Relaxed structures: Sn3ZrS7Te

In Sn3ZrS7Te, every Zr atom was replaced by Ti or V. Each began in the structure of Sn3ZrS7Te, and the atoms and the lattice relaxed within its symmetry.

Sn3ZrS7Te (P3m1), relaxed in rVV10 (our DFT code):
{"group": "P3m1", "cell": {"a": 3.769, "c": 23.842}, "sites": [["S", "1a", 0, 0, 0.1857], ["S", "1a", 0, 0, 0.4289], ["S", "1a", 0, 0, 0.9427], ["S", "1c", "2/3", "1/3", 0.067], ["S", "1c", "2/3", "1/3", 0.31], ["S", "1c", "2/3", "1/3", 0.5535], ["S", "1c", "2/3", "1/3", 0.8214], ["Sn", "1b", "1/3", "2/3", 0.005], ["Sn", "1b", "1/3", "2/3", 0.2478], ["Sn", "1b", "1/3", "2/3", 0.4909], ["Te", "1a", 0, 0, 0.6819], ["Zr", "1b", "1/3", "2/3", 0.7652]]}

Sn3ZrS7Te (P3m1), relaxed in BEEF-vdW (VASP) (doubtful: it relaxed to a cell whose proportions differ from the given one's by over 8%):
{"group": "P3m1", "cell": {"a": 3.75, "c": 25.971}, "sites": [["S", "1a", 0, 0, 0.1915], ["S", "1a", 0, 0, 0.4364], ["S", "1a", 0, 0, 0.9462], ["S", "1c", "2/3", "1/3", 0.0593], ["S", "1c", "2/3", "1/3", 0.3045], ["S", "1c", "2/3", "1/3", 0.5496], ["S", "1c", "2/3", "1/3", 0.8158], ["Sn", "1b", "1/3", "2/3", 0.0029], ["Sn", "1b", "1/3", "2/3", 0.248], ["Sn", "1b", "1/3", "2/3", 0.4928], ["Te", "1a", 0, 0, 0.6884], ["Zr", "1b", "1/3", "2/3", 0.7645]]}

Sn3ZrS7Te (P3m1), relaxed in r2SCAN+D3(BJ) (our DFT code):
{"group": "P3m1", "cell": {"a": 3.698, "c": 24.18}, "sites": [["S", "1a", 0, 0, 0.1879], ["S", "1a", 0, 0, 0.4321], ["S", "1a", 0, 0, 0.9436], ["S", "1c", "2/3", "1/3", 0.0635], ["S", "1c", "2/3", "1/3", 0.3077], ["S", "1c", "2/3", "1/3", 0.5521], ["S", "1c", "2/3", "1/3", 0.8209], ["Sn", "1b", "1/3", "2/3", 0.0036], ["Sn", "1b", "1/3", "2/3", 0.2477], ["Sn", "1b", "1/3", "2/3", 0.4919], ["Te", "1a", 0, 0, 0.684], ["Zr", "1b", "1/3", "2/3", 0.7649]]}

Sn3TiS7Te (P3m1), relaxed in rVV10 (our DFT code):
{"group": "P3m1", "cell": {"a": 3.717, "c": 23.855}, "sites": [["S", "1a", 0, 0, 0.1846], ["S", "1a", 0, 0, 0.431], ["S", "1a", 0, 0, 0.9384], ["S", "1c", "2/3", "1/3", 0.064], ["S", "1c", "2/3", "1/3", 0.3103], ["S", "1c", "2/3", "1/3", 0.5569], ["S", "1c", "2/3", "1/3", 0.8161], ["Sn", "1b", "1/3", "2/3", 0.0013], ["Sn", "1b", "1/3", "2/3", 0.2474], ["Sn", "1b", "1/3", "2/3", 0.4936], ["Te", "1a", 0, 0, 0.6887], ["Ti", "1b", "1/3", "2/3", 0.7676]]}

Sn3TiS7Te (P3m1), relaxed in BEEF-vdW (VASP) (doubtful: it relaxed to a cell whose proportions differ from the given one's by over 8%):
{"group": "P3m1", "cell": {"a": 3.698, "c": 25.963}, "sites": [["S", "1a", 0, 0, 0.1903], ["S", "1a", 0, 0, 0.4372], ["S", "1a", 0, 0, 0.9432], ["S", "1c", "2/3", "1/3", 0.0576], ["S", "1c", "2/3", "1/3", 0.3047], ["S", "1c", "2/3", "1/3", 0.5517], ["S", "1c", "2/3", "1/3", 0.8114], ["Sn", "1b", "1/3", "2/3", 0.0004], ["Sn", "1b", "1/3", "2/3", 0.2475], ["Sn", "1b", "1/3", "2/3", 0.4943], ["Te", "1a", 0, 0, 0.6947], ["Ti", "1b", "1/3", "2/3", 0.767]]}

Sn3TiS7Te (P3m1), relaxed in r2SCAN+D3(BJ) (our DFT code):
{"group": "P3m1", "cell": {"a": 3.643, "c": 24.175}, "sites": [["S", "1a", 0, 0, 0.1865], ["S", "1a", 0, 0, 0.4337], ["S", "1a", 0, 0, 0.9394], ["S", "1c", "2/3", "1/3", 0.0608], ["S", "1c", "2/3", "1/3", 0.308], ["S", "1c", "2/3", "1/3", 0.5553], ["S", "1c", "2/3", "1/3", 0.8161], ["Sn", "1b", "1/3", "2/3", 0.0001], ["Sn", "1b", "1/3", "2/3", 0.2472], ["Sn", "1b", "1/3", "2/3", 0.4943], ["Te", "1a", 0, 0, 0.691], ["Ti", "1b", "1/3", "2/3", 0.7675]]}

Sn3VS7Te (P3m1), spin-polarized, relaxed in rVV10 (our DFT code):
{"group": "P3m1", "cell": {"a": 3.7, "c": 23.79}, "sites": [["S", "1a", 0, 0, 0.1837], ["S", "1a", 0, 0, 0.4318], ["S", "1a", 0, 0, 0.9359], ["S", "1c", "2/3", "1/3", 0.0623], ["S", "1c", "2/3", "1/3", 0.3102], ["S", "1c", "2/3", "1/3", 0.5585], ["S", "1c", "2/3", "1/3", 0.8147], ["Sn", "1b", "1/3", "2/3", 0.2469], ["Sn", "1b", "1/3", "2/3", 0.4948], ["Sn", "1b", "1/3", "2/3", 0.9991], ["Te", "1a", 0, 0, 0.692], ["V", "1b", "1/3", "2/3", 0.7702]]}

Sn3VS7Te (P3m1), spin-polarized, relaxed in BEEF-vdW (VASP) (doubtful: it relaxed to a cell whose proportions differ from the given one's by over 8%):
{"group": "P3m1", "cell": {"a": 3.681, "c": 25.91}, "sites": [["S", "1a", 0, 0, 0.1897], ["S", "1a", 0, 0, 0.4376], ["S", "1a", 0, 0, 0.9413], ["S", "1c", "2/3", "1/3", 0.0563], ["S", "1c", "2/3", "1/3", 0.3047], ["S", "1c", "2/3", "1/3", 0.5527], ["S", "1c", "2/3", "1/3", 0.8099], ["Sn", "1b", "1/3", "2/3", 0.2472], ["Sn", "1b", "1/3", "2/3", 0.495], ["Sn", "1b", "1/3", "2/3", 0.9988], ["Te", "1a", 0, 0, 0.6974], ["V", "1b", "1/3", "2/3", 0.7693]]}

Sn3VS7Te (P3m1), spin-polarized, relaxed in r2SCAN+D3(BJ) (our DFT code):
{"group": "P3m1", "cell": {"a": 3.629, "c": 24.139}, "sites": [["S", "1a", 0, 0, 0.1857], ["S", "1a", 0, 0, 0.4338], ["S", "1a", 0, 0, 0.9377], ["S", "1c", "2/3", "1/3", 0.0597], ["S", "1c", "2/3", "1/3", 0.3077], ["S", "1c", "2/3", "1/3", 0.556], ["S", "1c", "2/3", "1/3", 0.815], ["Sn", "1b", "1/3", "2/3", 0.2466], ["Sn", "1b", "1/3", "2/3", 0.4948], ["Sn", "1b", "1/3", "2/3", 0.9986], ["Te", "1a", 0, 0, 0.6939], ["V", "1b", "1/3", "2/3", 0.7704]]}

Sn3VS7Te (P3m1), held on the lattice of Sn3ZrS7Te, spin-polarized, relaxed in rVV10 (our DFT code):
{"group": "P3m1", "cell": {"a": 3.769, "c": 23.837}, "sites": [["S", "1a", 0, 0, 0.1847], ["S", "1a", 0, 0, 0.4329], ["S", "1a", 0, 0, 0.9368], ["S", "1c", "2/3", "1/3", 0.0614], ["S", "1c", "2/3", "1/3", 0.3092], ["S", "1c", "2/3", "1/3", 0.5578], ["S", "1c", "2/3", "1/3", 0.8125], ["Sn", "1b", "1/3", "2/3", 0.2469], ["Sn", "1b", "1/3", "2/3", 0.4951], ["Sn", "1b", "1/3", "2/3", 0.9991], ["Te", "1a", 0, 0, 0.6929], ["V", "1b", "1/3", "2/3", 0.7707]]}

Sn3VS7Te (P3m1), held on the lattice of Sn3ZrS7Te, spin-polarized, relaxed in BEEF-vdW (VASP) (doubtful: it relaxed to a cell whose proportions differ from the given one's by over 8%):
{"group": "P3m1", "cell": {"a": 3.75, "c": 25.977}, "sites": [["S", "1a", 0, 0, 0.1904], ["S", "1a", 0, 0, 0.4386], ["S", "1a", 0, 0, 0.9421], ["S", "1c", "2/3", "1/3", 0.0552], ["S", "1c", "2/3", "1/3", 0.3035], ["S", "1c", "2/3", "1/3", 0.5518], ["S", "1c", "2/3", "1/3", 0.8084], ["Sn", "1b", "1/3", "2/3", 0.2469], ["Sn", "1b", "1/3", "2/3", 0.4951], ["Sn", "1b", "1/3", "2/3", 0.9986], ["Te", "1a", 0, 0, 0.699], ["V", "1b", "1/3", "2/3", 0.7703]]}

Sn3VS7Te (P3m1), held on the lattice of Sn3ZrS7Te, spin-polarized, relaxed in r2SCAN+D3(BJ) (our DFT code):
{"group": "P3m1", "cell": {"a": 3.698, "c": 24.178}, "sites": [["S", "1a", 0, 0, 0.1868], ["S", "1a", 0, 0, 0.435], ["S", "1a", 0, 0, 0.9386], ["S", "1c", "2/3", "1/3", 0.0585], ["S", "1c", "2/3", "1/3", 0.3068], ["S", "1c", "2/3", "1/3", 0.555], ["S", "1c", "2/3", "1/3", 0.8133], ["Sn", "1b", "1/3", "2/3", 0.2467], ["Sn", "1b", "1/3", "2/3", 0.4949], ["Sn", "1b", "1/3", "2/3", 0.9985], ["Te", "1a", 0, 0, 0.695], ["V", "1b", "1/3", "2/3", 0.771]]}
